Orthorhombic BeCdC2N4 from first principles

This crystal was modelled from BeCN2 (I-4m2) by replacing 50% of the Be by Mg in an ordered pattern, then replacing Mg by Cd.

Method
PBEsol: plane-wave DFT (VASP), gave the structure
HSE06: hybrid DFT (VASP), at the PBEsol geometry
PET-OMAD-S: machine-learned potential, relaxed for itself
mTASK: meta-GGA DFT (VASP), at the PBEsol geometry

Computing times, on virtual CPUs of a shared AMD EPYC server
Method | k-points | One run
PBEsol (VASP) | 9×9×8 | 3.8 min on 1 CPU
mTASK (VASP) | 9×9×8 | 7.4 min on 2 CPUs
HSE06 (VASP) | 8×8×8 | 36 min on 16 CPUs
DD-r2SCANH (VASP) | 5×5×4 | 8.1 min on 16 CPUs
HSE06+BSE (VASP) | 7×7×7 | 83 min on 16 CPUs
PET-OMAD-S | n/a | under 1 s on 1 CPU
One run is the wall time to compute the 8-atom cell from scratch, at fixed geometry with those k-points, plus any analysis of its bands, orbitals and charges, which differs between methods. HSE06 (VASP) takes its exact exchange from every second k-point along each axis. One run of DD-r2SCANH (VASP) leaves out the run for its permittivity. The time of a method with +BSE in its name includes its semilocal bands and screening, but not the run whose gap it borrows.

The formation energy's elemental references include diamond-cubic C. mTASK is a more strongly nonlocal form of the meta-GGA TASK, made for the gaps of low-dimensional materials.

Properties
Property | Method and value
Band gap (eV) | PBEsol gives 2.45, HSE06 gives 3.79, mTASK gives 4.34
Formation energy (eV/atom) | PBEsol gives −0.236, PET-OMAD-S gives −0.243
Volume per atom (Å³) | PBEsol gives 12.63, PET-OMAD-S gives 12.55
Bulk modulus (GPa) | PBEsol gives 89, PET-OMAD-S gives 88
Harmonic-mean electron mass (m_e) | mTASK gives 0.596
Shear modulus (GPa) | PBEsol gives 23, PET-OMAD-S gives 24
Debye temperature from elasticity (K) | PBEsol gives 377, PET-OMAD-S gives 386
Highest TO phonon at Γ (cm⁻¹) | PBEsol gives 2098, PET-OMAD-S gives 2077

In PBEsol the gap is indirect; the valence edge is mainly N p; the conduction edge is mainly Cd s and N s. Excitons were added by the Bethe-Salpeter equation (HSE06+BSE, in VASP), on r2SCAN bands moved rigidly to the gap of HSE06. In tests, such excitons' binding energies lay 10 to 90% above those of published calculations. The ions are held still. In a polar crystal their screening weakens the real binding, at times severalfold if it is well under 1 eV. The equation's k-mesh and limited bands can put its refractive index 5% off, or 10% near the absorption edge. HSE06's gap is often 1 to 3 eV too narrow in a wide-gap crystal, and about 1 eV in a thin film, which puts the excitons too low by as much, and an index up to 15% too high. In HSE06+BSE, the lowest direct exciton's binding energy is 0.87 eV, the lowest bright exciton's energy is 3.90 eV and the mean refractive index at 589 nm is 2.02. The binding energy counts from the smallest direct gap, and that exciton is dark or weak.

Stability
At 0 K, PBEsol finds no imaginary vibration at the zone centre.

Structure
Orthorhombic, C222 (No. 21), with a = 4.707 Å, b = 8.947 Å, c = 4.798 Å
Cd 2a (0, 0, 0)
Be 2c (0, 1/2, 1/2)
C 4k (1/4, 1/4, 0.300)
N 8l (0.291, 0.114, 0.296)

Be has 4 N at 1.72 Å; Cd has 4 N at 2.22 Å.